Relaxed structures: ZnTe

In ZnTe, every Zn atom was replaced by Be or Mg. Each began in the structure of ZnTe, and the atoms and the lattice relaxed within its symmetry.

ZnTe (F-43m), relaxed in revPBE+D3(BJ) (CP2K):
{"group": "F-43m", "cell": {"a": 6.056}, "sites": [["Te", "4c", 0.25, 0.25, 0.25], ["Zn", "4a", 0, 0, 0]]}

MgTe (F-43m), relaxed in revPBE+D3(BJ) (CP2K):
{"group": "F-43m", "cell": {"a": 6.368}, "sites": [["Mg", "4a", 0, 0, 0], ["Te", "4c", 0.25, 0.25, 0.25]]}
